Relaxed structures: Ni2GeSi

Biaxial strain was applied to Ni2GeSi in the (010) plane. Positive strain is tensile. Indices refer to the conventional cell of the ordered crystal (Pmc21). The atoms and the rest of the lattice relaxed, so that the only stress is the imposed one.

Ni2GeSi (Pmc21), +1% biaxial strain in the (010) plane, relaxed in PBEsol (VASP):
{"group": "Pmc2_1", "cell": {"a": 3.455, "b": 5.568, "c": 5.232}, "sites": [["Ge", "2a", 0, 0.3405, 0.1821], ["Ni", "2a", 0, 0.0596, 0.5103], ["Ni", "2b", 0.5, 0.4337, 0.4937], ["Si", "2b", 0.5, 0.1575, 0.8139]]}

Ni2GeSi (Pmc21), +2% biaxial strain in the (010) plane, relaxed in PBEsol (VASP):
{"group": "Pmc2_1", "cell": {"a": 3.489, "b": 5.505, "c": 5.283}, "sites": [["Ge", "2a", 0, 0.3432, 0.1823], ["Ni", "2a", 0, 0.0602, 0.5101], ["Ni", "2b", 0.5, 0.4327, 0.4934], ["Si", "2b", 0.5, 0.1554, 0.8141]]}

Ni2GeSi (Pmc21), +3% biaxial strain in the (010) plane, relaxed in PBEsol (VASP):
{"group": "Pmc2_1", "cell": {"a": 3.523, "b": 5.438, "c": 5.335}, "sites": [["Ge", "2a", 0, 0.3461, 0.1826], ["Ni", "2a", 0, 0.0606, 0.5099], ["Ni", "2b", 0.5, 0.4317, 0.4931], ["Si", "2b", 0.5, 0.1531, 0.8143]]}

Ni2GeSi (Pmc21), +3% biaxial strain in the (010) plane, other dimensions held, relaxed in PBEsol (VASP):
{"group": "Pmc2_1", "cell": {"a": 3.523, "b": 5.631, "c": 5.335}, "sites": [["Ge", "2a", 0, 0.341, 0.185], ["Ni", "2a", 0, 0.0574, 0.5081], ["Ni", "2b", 0.5, 0.4355, 0.4958], ["Si", "2b", 0.5, 0.1574, 0.8112]]}
